Relaxed structures: Al4PAs2Sb

One point defect at a time was put into Al4PAs2Sb: Al vacancy (next to 2 As and 2 P); P-on-Al antisite (next to 2 As and 2 P); Al-on-As antisite. The perfect cell has 32 atoms. Its lattice was held, and the atoms relaxed.

A neutral Al vacancy (next to 2 As and 2 P) in Al4PAs2Sb (Amm2), 32-atom cell, relaxed in r2SCAN:
{"group": "Imm2", "cell": {"a": 8.139, "b": 16.27, "c": 11.509}, "sites": [["Al", "2a", 0, 0, 0.5046], ["Al", "2a", 0, 0, 0.9785], ["Al", "2b", 0, 0.5, 0.9853], ["Al", "4d", 0, 0.2487, 0.9837], ["Al", "4d", 0, 0.2528, 0.512], ["Al", "8e", 0.2259, 0.3727, 0.7523], ["Al", "8e", 0.2283, 0.1219, 0.7527], ["As", "4c", 0.2407, 0.5, 0.3752], ["As", "4c", 0.247, 0, 0.373], ["As", "8e", 0.2443, 0.2528, 0.3757], ["P", "4d", 0, 0.1245, 0.621], ["P", "4d", 0, 0.3715, 0.6289], ["Sb", "4d", 0, 0.123, 0.1297], ["Sb", "4d", 0, 0.3738, 0.1278]]}

A neutral Al vacancy (next to 2 As and 2 P) in Al4PAs2Sb (Amm2), 32-atom cell, relaxed in PBEsol:
{"group": "Imm2", "cell": {"a": 8.133, "b": 16.244, "c": 11.478}, "sites": [["Al", "2a", 0, 0, 0.0319], ["Al", "2a", 0, 0, 0.4947], ["Al", "2b", 0, 0.5, 0.0147], ["Al", "4d", 0, 0.2478, 0.0174], ["Al", "4d", 0, 0.2531, 0.4849], ["Al", "8e", 0.2223, 0.3726, 0.2494], ["Al", "8e", 0.228, 0.1199, 0.2442], ["As", "4c", 0.2248, 0.5, 0.6175], ["As", "4c", 0.2463, 0, 0.6282], ["As", "8e", 0.242, 0.2522, 0.6248], ["P", "4d", 0, 0.124, 0.3769], ["P", "4d", 0, 0.3771, 0.3779], ["Sb", "4d", 0, 0.1205, 0.8718], ["Sb", "4d", 0, 0.3732, 0.8709]]}

A neutral P-on-Al antisite (next to 2 As and 2 P) in Al4PAs2Sb (Amm2), 32-atom cell, relaxed in r2SCAN:
{"group": "Imm2", "cell": {"a": 8.139, "b": 16.27, "c": 11.509}, "sites": [["Al", "2a", 0, 0, 0.9883], ["Al", "2b", 0, 0.5, 0.5047], ["Al", "2b", 0, 0.5, 0.9914], ["Al", "4d", 0, 0.25, 0.9889], ["Al", "4d", 0, 0.2506, 0.5057], ["Al", "8e", 0.2341, 0.3739, 0.751], ["Al", "8e", 0.2352, 0.1257, 0.7535], ["As", "4c", 0.2459, 0.5, 0.871], ["As", "4c", 0.2485, 0.5, 0.3742], ["As", "8e", 0.2479, 0.2495, 0.3755], ["P", "2a", 0, 0, 0.5051], ["P", "4d", 0, 0.1302, 0.6291], ["P", "4d", 0, 0.3754, 0.6236], ["Sb", "4d", 0, 0.1248, 0.1258], ["Sb", "4d", 0, 0.3745, 0.1269]]}

A neutral P-on-Al antisite (next to 2 As and 2 P) in Al4PAs2Sb (Amm2), 32-atom cell, relaxed in PBEsol:
{"group": "Imm2", "cell": {"a": 8.133, "b": 16.244, "c": 11.478}, "sites": [["Al", "2a", 0, 0, 0.0117], ["Al", "2b", 0, 0.5, 0.0087], ["Al", "2b", 0, 0.5, 0.4949], ["Al", "4d", 0, 0.2499, 0.0112], ["Al", "4d", 0, 0.2504, 0.4943], ["Al", "8e", 0.2337, 0.374, 0.2487], ["Al", "8e", 0.2345, 0.1255, 0.2469], ["As", "4c", 0.2478, 0.5, 0.1278], ["As", "4c", 0.2479, 0.5, 0.6258], ["As", "8e", 0.2477, 0.2497, 0.6247], ["P", "2a", 0, 0, 0.4943], ["P", "4d", 0, 0.1286, 0.3726], ["P", "4d", 0, 0.3753, 0.3764], ["Sb", "4d", 0, 0.1247, 0.8736], ["Sb", "4d", 0, 0.3744, 0.8729]]}

A neutral Al-on-As antisite in Al4PAs2Sb (Amm2), 32-atom cell, relaxed in r2SCAN:
32
Lattice="0 8.1387 0 8.135 -4.0693 -5.7545 -8.135 4.0693 -5.7545" pbc="T T T"
P -0.038 4.171 -10.104
Sb 0.026 0.169 -9.939
Al -4.08 5.941 -8.618
Al -0.02 6.054 -8.618
Al -0.108 2.423 -8.479
Al 4.175 2.422 -8.479
Al 2.034 1.607 -7.385
As 2.034 6.058 -7.253
As -2.135 2.03 -7.161
As -2.05 6.127 -7.202
As -6.101 10.172 -7.155
Al 2.034 3.936 -6.175
Al -6.101 4.11 -5.834
Al -2.084 4.099 -5.845
Al 6.151 4.099 -5.845
Al 6.075 0.002 -5.694
Al -2.007 8.141 -5.694
Al -6.101 8.153 -5.676
Al 2.034 -0.169 -5.601
Sb 0.068 3.979 -4.412
Sb 3.999 3.979 -4.412
P 4.079 -0.088 -4.271
P -0.011 8.051 -4.271
P -4.029 8.24 -4.35
Sb -4.094 4.239 -4.185
Al 4.024 -2.003 -2.856
Al 0.013 1.871 -2.863
Al 0.044 6.136 -2.856
Al -4.048 10.123 -2.864
As -2.018 2.058 -1.448
As 2.034 2.059 -1.438
As -1.932 6.099 -1.406

A neutral Al-on-As antisite in Al4PAs2Sb (Amm2), 32-atom cell, relaxed in PBEsol:
32
Lattice="0 8.1328 0 8.122 -4.0664 -5.7388 -8.122 4.0664 -5.7388" pbc="T T T"
P -0.041 4.216 -10.08
Sb 0.045 0.251 -9.824
Al -0.003 6.077 -8.57
Al 4.064 6.077 -8.57
Al -0.087 2.562 -8.36
Al 4.148 2.562 -8.36
Al 2.03 1.335 -7.589
As 2.03 5.934 -7.186
As -6.091 6.137 -7.159
As -2.054 6.126 -7.17
As -2.156 2.05 -7.13
As -6.091 10.187 -7.128
Al 2.03 3.65 -6.384
Al -6.091 4.127 -5.785
Al -2.086 4.112 -5.778
Al 6.147 4.112 -5.778
Al 6.057 0.012 -5.678
Al -1.996 8.145 -5.678
Al -6.091 8.167 -5.655
Al 2.03 -0.238 -5.592
Sb 0.145 3.956 -4.46
Sb 3.916 3.956 -4.46
P 4.065 -0.08 -4.266
P -0.004 8.053 -4.266
P -4.02 8.283 -4.341
Sb -4.106 4.317 -4.085
Al 0.016 1.888 -2.861
Al 4.045 1.888 -2.861
Al 0.059 6.11 -2.883
Al 4.002 6.11 -2.883
As -2.007 2.06 -1.432
As -1.905 6.116 -1.391
